Relaxed structures: ZnSeF

Films of ZnSeF with (100) faces were cut to different thicknesses. Each has the bulk's composition, and bare surfaces. Indices refer to the conventional cell of the ordered crystal (C2). The in-plane lattice was held at the bulk's, and all atoms relaxed.

ZnSeF (C2), relaxed in HSE06:
{"group": "C2", "cell": {"a": 8.495, "b": 6.556, "c": 6.083, "beta": 126.07}, "sites": [["F", "2a", 0, 0.0965, 0], ["F", "2b", 0, 0.1422, 0.5], ["Se", "4c", 0.0393, 0.6446, 0.3417], ["Zn", "4c", 0.1324, 0.0036, 0.3697]]}

ZnSeF (C2), relaxed in PBEsol:
{"group": "C2", "cell": {"a": 8.439, "b": 6.356, "c": 5.781, "beta": 126.26}, "sites": [["F", "2a", 0, 0.1201, 0], ["F", "2b", 0, 0.1498, 0.5], ["Se", "4c", 0.034, 0.6352, 0.3243], ["Zn", "4c", 0.1367, 0.9974, 0.3764]]}

The (100) surface of ZnSeF (C2), 6.8 Å film, relaxed in HSE06:
12
Lattice="6.5566 0 0 0 6.0842 0 0 0 18.2494" pbc="T T F"
F 3.891 3.675 7.188
F 4.229 0.632 7.482
Se 0.931 1.824 7.771
Se 0.93 5.526 7.77
Zn 3.323 2.157 8.207
Zn 3.319 5.192 8.207
Zn 0.045 2.15 10.043
Zn 0.04 5.2 10.043
Se 4.209 2.484 10.479
Se 4.208 4.866 10.479
F 0.951 3.676 10.767
F 0.613 0.633 11.061

The (100) surface of ZnSeF (C2), 6.8 Å film, relaxed in PBEsol:
12
Lattice="6.355 0 0 0 5.7782 0 0 0 18.2494" pbc="T T F"
F 3.928 3.49 7.237
F 4.146 0.601 7.446
Se 0.837 1.802 7.719
Se 0.837 5.178 7.719
Zn 3.182 2.05 8.259
Zn 3.181 4.93 8.259
Zn 0.004 2.041 9.99
Zn 0.004 4.939 9.991
Se 4.015 2.289 10.531
Se 4.014 4.691 10.53
F 0.968 3.49 10.803
F 0.75 0.601 11.012

The (100) surface of ZnSeF (C2), 6.8 Å film, relaxed in r2SCAN:
12
Lattice="6.3616 0 0 0 5.9341 0 0 0 18.2494" pbc="T T F"
F 3.905 3.582 7.272
F 4.138 0.615 7.508
Se 0.85 1.817 7.709
Se 0.846 5.353 7.71
Zn 3.196 2.105 8.26
Zn 3.193 5.059 8.256
Zn 0.015 2.097 9.99
Zn 0.012 5.076 9.993
Se 4.031 2.384 10.54
Se 4.027 4.782 10.539
F 0.957 3.586 10.741
F 0.724 0.619 10.978

The (100) surface of ZnSeF (C2), 10.2 Å film, relaxed in HSE06:
18
Lattice="6.5566 0 0 0 6.0842 0 0 0 21.6472" pbc="T T F"
Se 0.81 1.431 6.967
Zn 3.022 1.96 7.197
F 4.007 3.539 7.361
F 4.217 0.547 7.623
Se 0.993 5.233 7.655
Zn 3.316 5.068 8.375
Zn 0.111 5.347 9.908
Se 4.311 5.054 10.6
F 0.727 0.844 10.824
F 1.011 3.886 10.824
Se 4.311 2.717 11.047
Zn 0.111 2.424 11.739
Zn 3.316 2.703 13.272
F 4.217 1.14 14.024
Se 0.993 2.538 13.993
F 4.007 4.233 14.286
Zn 3.022 5.811 14.45
Se 0.81 0.257 14.68

The (100) surface of ZnSeF (C2), 10.2 Å film, relaxed in PBEsol:
18
Lattice="6.355 0 0 0 5.7782 0 0 0 21.6472" pbc="T T F"
Se 0.705 1.558 7.024
Zn 2.899 2.051 7.218
F 4.02 3.535 7.322
Se 0.903 5.004 7.644
F 4.13 0.678 7.677
Zn 3.176 4.931 8.423
Zn 0.078 5.091 9.89
Se 4.129 4.878 10.628
F 0.862 0.801 10.824
F 1.041 3.69 10.824
Se 4.129 2.502 11.02
Zn 0.078 2.29 11.757
Zn 3.176 2.45 13.225
F 4.13 0.924 13.971
Se 0.903 2.376 14.003
F 4.02 3.845 14.325
Zn 2.899 5.329 14.43
Se 0.705 0.045 14.624

The (100) surface of ZnSeF (C2), 10.2 Å film, relaxed in r2SCAN:
18
Lattice="6.3616 0 0 0 5.9341 0 0 0 21.6472" pbc="T T F"
Se 0.732 1.616 7.127
Zn 2.936 2.095 7.352
F 4.003 3.616 7.458
F 4.13 0.676 7.742
Se 0.904 5.207 7.673
Zn 3.177 5.079 8.467
Zn 0.078 5.235 9.93
Se 4.128 4.981 10.688
F 0.838 0.823 10.824
F 1.01 3.79 10.824
Se 4.128 2.599 10.959
Zn 0.078 2.345 11.718
Zn 3.177 2.501 13.18
F 4.13 0.97 13.905
Se 0.904 2.372 13.974
F 4.003 3.963 14.19
Zn 2.936 5.484 14.295
Se 0.732 0.03 14.52

The (100) surface of ZnSeF (C2), 13.6 Å film, relaxed in HSE06:
24
Lattice="6.5566 0 0 0 6.0842 0 0 0 25.045" pbc="T T F"
Se 0.794 1.382 6.974
Zn 3.011 1.906 7.17
F 3.997 3.485 7.323
F 4.209 0.491 7.579
Se 0.987 5.182 7.65
Zn 3.319 5.013 8.349
Zn 0.094 5.291 9.897
Se 4.294 5.016 10.576
F 0.689 0.781 10.847
F 0.98 3.837 10.844
Se 4.26 2.686 11.067
Zn 0.054 2.375 11.716
Zn 3.332 2.776 13.329
Se 0.982 2.465 13.978
F 4.258 1.314 14.201
F 3.967 4.37 14.198
Se 1.015 0.135 14.469
Zn 3.373 5.945 15.148
Zn 0.041 0.138 16.696
Se 4.265 6.053 17.395
F 0.93 4.66 17.466
F 0.719 1.666 17.722
Zn 6.289 3.245 17.875
Se 4.073 3.769 18.071

The (100) surface of ZnSeF (C2), 13.6 Å film, relaxed in PBEsol:
24
Lattice="6.355 0 0 0 5.7782 0 0 0 25.045" pbc="T T F"
Se 0.69 1.55 7.045
Zn 2.889 2.035 7.201
F 4.012 3.518 7.292
F 4.124 0.658 7.633
Se 0.899 4.994 7.652
Zn 3.183 4.914 8.404
Zn 0.062 5.071 9.89
Se 4.11 4.88 10.614
F 1.006 3.672 10.85
F 0.815 0.764 10.886
Se 4.066 2.51 11.048
Zn 0.01 2.278 11.749
Zn 3.187 2.614 13.296
Se 0.889 2.382 13.997
F 4.183 1.22 14.195
F 3.993 4.128 14.159
Se 0.933 0.012 14.431
Zn 3.24 5.599 15.155
Zn 0.006 5.756 16.641
F 0.947 4.234 17.412
Se 4.076 5.677 17.393
F 0.835 1.374 17.753
Zn 6.067 2.857 17.844
Se 3.868 3.342 18

The (100) surface of ZnSeF (C2), 13.6 Å film, relaxed in r2SCAN:
24
Lattice="6.3616 0 0 0 5.9341 0 0 0 25.045" pbc="T T F"
Se 0.724 1.627 7.173
Zn 2.932 2.1 7.372
F 3.999 3.621 7.471
F 4.127 0.68 7.746
Se 0.902 5.217 7.709
Zn 3.184 5.083 8.488
Zn 0.055 5.248 9.954
Se 4.108 5.014 10.713
F 0.79 0.832 10.889
F 0.979 3.816 10.886
Se 4.071 2.636 11.041
Zn 0.023 2.371 11.735
Zn 3.204 2.653 13.31
Se 0.89 2.388 14.004
F 4.16 1.208 14.159
F 3.971 4.192 14.156
Se 0.928 0.01 14.332
Zn 3.236 5.71 15.091
Zn 0.003 5.875 16.557
F 0.946 4.344 17.299
Se 4.083 5.741 17.336
F 0.818 1.403 17.574
Zn 6.112 2.924 17.673
Se 3.904 3.397 17.872

The (100) surface of ZnSeF (C2), 17.0 Å film, relaxed in HSE06:
30
Lattice="6.5566 0 0 0 6.0842 0 0 0 28.4428" pbc="T T F"
Se 0.792 1.319 6.944
Zn 3.006 1.844 7.157
F 3.992 3.422 7.318
F 4.202 0.43 7.577
Se 0.98 5.12 7.624
Zn 3.307 4.951 8.339
Zn 0.083 5.227 9.869
Se 4.287 4.954 10.564
F 0.683 0.714 10.82
F 0.977 3.768 10.8
Se 4.259 2.626 11.061
Zn 0.061 2.312 11.692
Zn 3.32 2.72 13.316
Se 0.969 2.426 13.954
F 4.232 1.265 14.221
F 3.934 4.307 14.221
Se 0.969 0.105 14.489
Zn 3.32 5.895 15.127
Zn 0.061 0.219 16.751
Se 4.259 5.989 17.382
F 0.683 1.816 17.623
F 0.977 4.846 17.643
Se 4.287 3.661 17.878
Zn 0.083 3.387 18.574
Zn 3.307 3.664 20.104
Se 0.98 3.495 20.819
F 4.202 2.101 20.866
F 3.992 5.193 21.125
Zn 3.006 0.687 21.286
Se 0.792 1.212 21.499

The (100) surface of ZnSeF (C2), 17.0 Å film, relaxed in PBEsol:
30
Lattice="6.355 0 0 0 5.7782 0 0 0 28.4428" pbc="T T F"
Se 0.689 1.575 7.027
Zn 2.884 2.071 7.204
F 4.003 3.557 7.285
Se 0.895 5.019 7.636
F 4.115 0.701 7.674
Zn 3.171 4.942 8.411
Zn 0.05 5.076 9.872
Se 4.106 4.883 10.618
F 1.001 3.668 10.812
F 0.815 0.764 10.865
Se 4.068 2.513 11.052
Zn 0.021 2.28 11.736
Zn 3.177 2.596 13.292
Se 0.876 2.385 13.986
F 4.149 1.202 14.221
F 3.957 4.091 14.221
Se 0.876 0.019 14.457
Zn 3.177 5.585 15.15
Zn 0.021 0.124 16.707
Se 4.068 5.668 17.391
F 0.815 1.64 17.577
F 1.001 4.514 17.63
Se 4.106 3.298 17.825
Zn 0.05 3.106 18.57
Zn 3.171 3.239 20.032
F 4.115 1.703 20.769
Se 0.895 3.162 20.806
Zn 2.884 0.333 21.238
F 4.003 4.624 21.158
Se 0.689 0.829 21.416

The (100) surface of ZnSeF (C2), 17.0 Å film, relaxed in r2SCAN:
30
Lattice="6.3616 0 0 0 5.9341 0 0 0 28.4428" pbc="T T F"
Se 0.719 1.62 7.185
Zn 2.925 2.095 7.394
F 3.993 3.615 7.501
Se 0.898 5.211 7.725
F 4.12 0.676 7.776
Zn 3.175 5.078 8.515
Zn 0.05 5.244 9.97
Se 4.107 5.012 10.737
F 0.787 0.822 10.91
F 0.98 3.806 10.885
Se 4.075 2.636 11.074
Zn 0.034 2.367 11.758
Zn 3.188 2.667 13.331
Se 0.877 2.42 14.027
F 4.134 1.234 14.221
F 3.929 4.201 14.221
Se 0.877 0.048 14.416
Zn 3.188 5.736 15.112
Zn 0.034 0.101 16.685
Se 4.075 5.767 17.368
F 0.787 1.646 17.533
F 0.98 4.596 17.558
Se 4.107 3.39 17.706
Zn 0.05 3.159 18.473
Zn 3.175 3.325 19.928
F 4.12 1.793 20.666
Se 0.898 3.191 20.717
F 3.993 4.788 20.942
Zn 2.925 0.374 21.048
Se 0.719 0.848 21.258
